Relaxed structures: Al8P3As5

In Al8P3As5, one As atom in 10 (site 3 of 5) was replaced by C, S or Se. All runs used one cell of 32 atoms, in which the atoms and the lattice relaxed.

C substituting for As (site 3 of 5) in Al8P3As5 (Cm), 1 in 10, relaxed in PBE (GPAW):
32
Lattice="-0.6049 3.9259 6.8103 0.6065 3.9191 -6.8063 -12.9564 -1.9638 0.0048" pbc="T T T"
As -3.619 3.925 -4.883
Al -9.393 1.974 -4.262
As -6.948 1.909 -4.001
Al -12.548 3.939 -3.349
P -10.182 3.924 -3.109
Al -3.063 3.922 -2.481
As -0.603 3.926 -2.319
P -4.026 1.998 -1.461
Al -6.448 2.27 -1.524
Al -6.453 5.572 -1.526
P -4.039 5.843 -1.47
Al -9.661 -0.005 -0.839
Al -9.26 3.922 -0.83
As -7.213 -0.004 -0.705
C -7.246 3.921 -0.651
Al -12.771 1.985 -0.002
Al -12.804 5.857 -0.019
P -10.415 2.016 0.195
P -10.44 5.822 0.189
Al -3.275 1.982 0.795
Al -3.327 5.863 0.79
As -0.803 1.966 1.065
As -0.879 5.879 1.057
Al -6.763 3.921 1.315
Al -6.684 0.003 1.685
As -4.331 3.914 1.886
Al -9.98 1.943 2.549
As -7.544 2.01 2.811
Al -13.211 3.905 3.429
P -10.857 3.915 3.63
Al -3.824 3.924 4.305
As -1.317 3.92 4.481

S substituting for As (site 3 of 5) in Al8P3As5 (Cm), 1 in 10, spin-polarized, relaxed in PBE (GPAW):
32
Lattice="-0.6131 3.9874 6.8845 0.6142 3.9855 -6.8833 -12.9993 -1.9949 0.0169" pbc="T T T"
As -3.597 3.988 -4.938
Al -9.467 1.982 -4.283
As -7.003 2.007 -4.076
Al -12.638 3.99 -3.401
P -10.251 3.986 -3.191
Al -3.044 3.986 -2.527
As -0.584 3.988 -2.349
Al -6.307 1.979 -1.721
P -3.942 2.01 -1.491
P -3.947 5.961 -1.494
Al -9.745 -0.002 -0.876
Al -9.716 3.986 -0.854
As -7.284 -0.003 -0.64
S -7.258 3.985 -0.646
Al -12.892 2.003 0.019
Al -12.904 5.967 0.011
P -10.511 2.001 0.229
P -10.519 5.97 0.226
Al -3.296 1.992 0.815
Al -3.318 5.98 0.814
As -0.83 1.994 1.073
As -0.866 5.978 1.066
Al -6.651 0.001 1.729
Al -6.696 3.985 1.742
As -4.25 3.983 1.92
Al -10.076 2.002 2.603
As -7.616 1.978 2.81
Al -13.28 3.98 3.466
P -10.908 3.984 3.673
Al -3.721 3.987 4.35
As -1.239 3.985 4.528
Al -6.922 2.005 5.164

Se substituting for As (site 3 of 5) in Al8P3As5 (Cm), 1 in 10, spin-polarized, relaxed in PBE (GPAW):
32
Lattice="-0.6142 3.9984 6.9016 0.6163 3.9944 -6.8991 -13.0481 -2.0016 0.0153" pbc="T T T"
As -3.611 3.994 -4.949
Al -9.508 1.984 -4.293
As -7.034 2.016 -4.089
Al -12.696 3.994 -3.42
P -10.309 3.993 -3.216
Al -3.048 3.994 -2.534
As -0.584 3.997 -2.355
Al -6.289 1.92 -1.756
P -3.931 2.004 -1.502
P -3.932 5.985 -1.501
Al -9.792 -0.003 -0.88
Al -9.855 3.994 -0.866
As -7.319 -0.004 -0.637
Se -7.289 3.994 -0.648
Al -12.959 1.999 0.021
Al -12.962 5.987 0.018
P -10.577 1.993 0.233
P -10.579 5.995 0.233
Al -3.317 1.994 0.816
Al -3.322 5.997 0.818
As -0.856 1.998 1.074
As -0.868 5.994 1.071
Al -6.67 0.001 1.732
Al -6.687 3.995 1.823
As -4.241 3.994 1.938
Al -10.122 2.007 2.608
As -7.651 1.977 2.814
Al -13.325 3.993 3.472
P -10.948 3.994 3.681
Al -3.689 3.998 4.364
As -1.215 3.997 4.541
Al -6.904 2.073 5.144
